Relaxed structures: ScAsO4

One point defect at a time was put into ScAsO4: O vacancy; As vacancy; H interstitial. The perfect cell has 36 atoms. Its lattice was held, and the atoms relaxed.

ScAsO4 (I41/amd), relaxed in r2SCAN (VASP):
{"group": "I4_1/amd", "origin": 2, "cell": {"a": 6.744, "c": 6.144}, "sites": [["As", "4a", 0, 0.25, 0.875], ["O", "16h", 0, 0.0631, 0.6912], ["Sc", "4b", 0, 0.25, 0.375]]}

A neutral O vacancy in ScAsO4 (I41/amd), 36-atom cell, relaxed in r2SCAN (VASP):
35
Lattice="-6.7436 0 0 0 0 6.7436 -3.3718 9.2161 -3.3718" pbc="T T T"
Sc -3.372 9.131 -3.282
O -6.744 8.087 -1.28
O -3.372 8.794 -1.212
As -6.744 3.062 -0.327
O -4.643 0.41 -0.033
O -2.1 0.41 -0.033
As -3.372 1.532 0
Sc -3.372 4.617 0.048
Sc -6.744 6.073 0.04
As -6.744 9.206 -0.016
O -7.998 4.232 0.072
O -5.489 4.232 0.072
O -8.855 6.612 0.104
O -4.632 6.612 0.104
As -3.372 7.735 0.127
O -6.744 1.903 1.057
O -3.372 2.647 1.269
O -6.744 8.11 1.267
O -3.372 8.955 1.322
O -3.372 4.991 2.165
O -6.744 5.774 2.151
Sc -6.744 1.574 3.063
O -4.637 1.127 3.348
O -2.106 1.127 3.348
O -7.989 3.445 3.345
O -5.498 3.445 3.345
Sc -3.372 3.049 3.372
As -6.744 4.601 3.365
As -3.372 6.121 3.419
O -8.861 7.263 3.404
O -4.626 7.263 3.404
Sc -6.744 7.68 3.366
O -3.372 5.009 4.683
O -6.744 5.697 4.651
O -3.372 2.655 5.48

A neutral O vacancy in ScAsO4 (I41/amd), 36-atom cell, relaxed in PBEsol (VASP):
35
Lattice="-6.7389 0 0 0 0 6.7389 -3.3694 9.1989 -3.3694" pbc="T T T"
Sc -3.369 9.11 -3.277
O -6.739 5.706 -2.088
O -6.739 8.047 -1.281
O -3.369 8.79 -1.215
As -6.739 3.065 -0.345
O -4.642 0.387 -0.032
O -2.096 0.387 -0.032
As -3.369 1.529 0.004
Sc -3.369 4.613 0.05
Sc -6.739 6.065 0.041
As -6.739 9.188 -0.017
O -7.997 4.245 0.073
O -5.481 4.245 0.073
O -8.848 6.579 0.111
O -4.63 6.579 0.111
As -3.369 7.723 0.136
O -6.739 1.881 1.047
O -3.369 2.663 1.274
O -6.739 8.074 1.269
O -3.369 8.969 1.326
O -6.739 5.782 2.147
O -3.369 4.958 2.162
Sc -6.739 1.573 3.045
O -4.637 1.144 3.345
O -2.101 1.144 3.345
O -7.986 3.416 3.343
O -5.492 3.416 3.343
Sc -3.369 3.041 3.372
As -6.739 4.592 3.363
As -3.369 6.107 3.417
O -8.852 7.267 3.401
O -4.626 7.267 3.401
Sc -6.739 7.666 3.364
O -3.369 4.976 4.682
O -3.369 2.668 5.476

A neutral As vacancy in ScAsO4 (I41/amd), 36-atom cell, spin-polarized, relaxed in r2SCAN (VASP):
35
Lattice="-6.7436 0 0 0 0 6.7436 -3.3718 9.2161 -3.3718" pbc="T T T"
O -3.292 8.792 -1.316
O -6.677 8.063 -1.244
Sc -3.365 4.55 -0.187
O -8.787 6.551 -0.057
O -4.612 6.583 -0.052
As -3.314 7.656 -0.05
O -4.288 0.335 0.029
As -6.747 3.043 0.003
O -5.507 4.196 0.002
Sc -6.699 6.119 0.023
As -6.699 9.183 0.042
O -7.998 4.167 0.109
O -3.377 1.178 0.805
O -6.738 1.845 1.219
O -3.866 2.304 1.168
O -3.303 8.794 1.22
O -6.675 8.05 1.301
O -3.432 5.044 1.992
O -6.671 5.71 2.141
As -3.426 6.213 3.2
O -8.829 7.286 3.245
O -1.267 3.455 3.328
O -4.608 7.466 3.286
O -4.606 1.073 3.448
O -2.069 1.095 3.388
Sc -6.713 1.489 3.364
O -5.488 3.411 3.372
As -6.734 4.546 3.375
Sc -6.738 7.528 3.394
Sc -3.367 3.062 3.685
O -3.438 5.191 4.531
O -6.74 5.69 4.634
O -6.74 1.874 5.502
O -3.306 2.897 5.527
Sc -6.428 0.019 6.716

A neutral As vacancy in ScAsO4 (I41/amd), 36-atom cell, spin-polarized, relaxed in PBEsol (VASP):
35
Lattice="-6.7389 0 0 0 0 6.7389 -3.3694 9.1989 -3.3694" pbc="T T T"
O -3.285 8.8 -1.317
O -6.675 8.027 -1.248
Sc -3.358 4.555 -0.186
O -8.779 6.52 -0.056
O -4.612 6.552 -0.063
As -3.312 7.644 -0.051
O -4.295 0.313 0.025
As -6.735 3.042 0
O -5.493 4.212 -0.012
Sc -6.693 6.109 0.023
As -6.696 9.166 0.04
O -7.989 4.184 0.115
O -3.393 1.174 0.825
O -6.719 1.828 1.22
O -3.878 2.308 1.153
O -3.31 8.797 1.224
O -6.667 8.012 1.3
O -3.437 5.011 1.982
O -6.655 5.713 2.136
As -3.429 6.198 3.19
O -8.819 7.283 3.233
O -1.269 3.425 3.318
O -4.609 7.471 3.29
O -2.067 1.113 3.384
Sc -6.709 1.487 3.361
O -5.479 3.384 3.382
As -6.729 4.535 3.375
Sc -6.737 7.513 3.391
O -4.606 1.091 3.461
Sc -3.364 3.054 3.698
O -3.43 5.157 4.526
O -6.746 5.699 4.634
O -6.738 1.852 5.494
O -3.29 2.9 5.537
Sc -6.418 0.022 6.71

A neutral H interstitial in ScAsO4 (I41/amd), 36-atom cell, spin-polarized, relaxed in r2SCAN (VASP):
37
Lattice="-6.7436 0 0 0 0 6.7436 -3.3718 9.2161 -3.3718" pbc="T T T"
Sc -9.988 9.164 -3.335
O -6.767 8.021 -1.196
O -3.332 8.778 -1.229
As -3.132 1.461 -0.081
O -8.086 4.118 -0.101
O -4.489 0.388 0.037
As -6.776 3.07 0.032
Sc -3.438 4.604 -0.004
Sc -6.758 6.152 0.028
O -4.628 6.543 0.029
As -3.36 7.666 0.043
As -6.75 9.204 0.016
O -5.561 4.248 0.121
O -8.854 6.529 0.055
O -1.969 0.198 0.309
O -3.356 2.662 1.159
O -6.766 1.917 1.264
O -6.708 8.109 1.304
O -3.371 8.821 1.284
O -3.281 4.986 2.099
O -6.823 5.731 2.122
Sc -3.347 3.082 3.215
O -4.641 1.112 3.323
Sc -6.749 1.51 3.348
O -5.469 3.487 3.279
O -4.595 7.184 3.316
O -2.125 1.137 3.399
O -7.983 3.44 3.412
As -6.74 4.599 3.372
As -3.304 6.119 3.366
O -8.811 7.278 3.383
Sc -6.682 7.676 3.424
O -3.291 5.019 4.635
O -6.698 5.699 4.655
H -4.818 2.5 5.267
O -3.876 2.776 5.34
O -6.559 1.978 5.484

A neutral H interstitial in ScAsO4 (I41/amd), 36-atom cell, spin-polarized, relaxed in PBEsol (VASP):
37
Lattice="-6.7389 0 0 0 0 6.7389 -3.3694 9.1989 -3.3694" pbc="T T T"
Sc -9.978 9.141 -3.333
O -6.68 5.709 -2.083
O -6.751 7.991 -1.2
O -3.334 8.784 -1.23
As -3.132 1.466 -0.087
O -8.087 4.128 -0.116
O -4.486 0.366 0.047
As -6.773 3.067 0.034
Sc -3.443 4.594 0.001
Sc -6.754 6.144 0.03
O -8.846 6.496 0.049
O -4.628 6.512 0.031
As -3.357 7.653 0.044
As -6.744 9.189 0.015
O -5.558 4.263 0.137
O -1.959 0.183 0.291
O -3.36 2.681 1.165
O -6.772 1.89 1.261
O -6.708 8.072 1.303
O -3.363 8.828 1.287
O -3.273 4.96 2.093
O -6.823 5.745 2.12
Sc -3.347 3.077 3.222
O -4.64 1.131 3.309
Sc -6.742 1.512 3.341
O -5.464 3.459 3.262
O -4.584 7.196 3.312
O -2.12 1.158 3.412
O -7.979 3.415 3.414
As -6.734 4.592 3.369
As -3.296 6.105 3.366
O -8.795 7.281 3.393
Sc -6.673 7.665 3.421
O -3.292 4.976 4.631
H -4.855 2.469 5.272
O -3.896 2.769 5.337
O -6.513 1.969 5.472
